Relaxed structures: RuBC

In RuBC, every B atom was replaced by Al or Ga. Each began in the structure of RuBC, and the atoms and the lattice relaxed within its symmetry.

RuBC (P21/m), relaxed in r2SCAN (VASP):
{"group": "P2_1/m", "cell": {"a": 4.093, "b": 4.343, "c": 6.057, "beta": 97.1}, "sites": [["B", "4f", 0.3886, 0.0438, 0.1376], ["C", "4f", 0.3392, 0.0819, 0.6603], ["Ru", "2e", 0.1298, 0.75, 0.8897], ["Ru", "2e", 0.1842, 0.75, 0.4132]]}

RuBC (P21/m), relaxed in PBEsol (GPAW):
{"group": "P2_1/m", "cell": {"a": 4.08, "b": 4.326, "c": 5.967, "beta": 96.38}, "sites": [["B", "4f", 0.3864, 0.0437, 0.1381], ["C", "4f", 0.3403, 0.0813, 0.6587], ["Ru", "2e", 0.1301, 0.75, 0.8872], ["Ru", "2e", 0.1818, 0.75, 0.4131]]}

RuAlC (P21/m), relaxed in PBEsol (GPAW):
{"group": "P2_1/m", "cell": {"a": 4.445, "b": 4.8, "c": 7.121, "beta": 107.71}, "sites": [["Al", "4f", 0.4534, 0.0002, 0.1944], ["C", "4f", 0.0112, 0.0991, 0.7061], ["Ru", "2e", 0.084, 0.75, 0.8884], ["Ru", "2e", 0.1932, 0.25, 0.4869]]}

RuGaC (P21/m), unstable to distortion according to a learned potential, relaxed in PBEsol (GPAW):
{"group": "P2_1/m", "cell": {"a": 4.64, "b": 4.691, "c": 6.836, "beta": 97.37}, "sites": [["C", "4f", 0.1206, 0.0972, 0.7018], ["Ga", "4f", 0.3776, 0.5002, 0.1982], ["Ru", "2e", 0.1168, 0.75, 0.885], ["Ru", "2e", 0.2037, 0.75, 0.522]]}
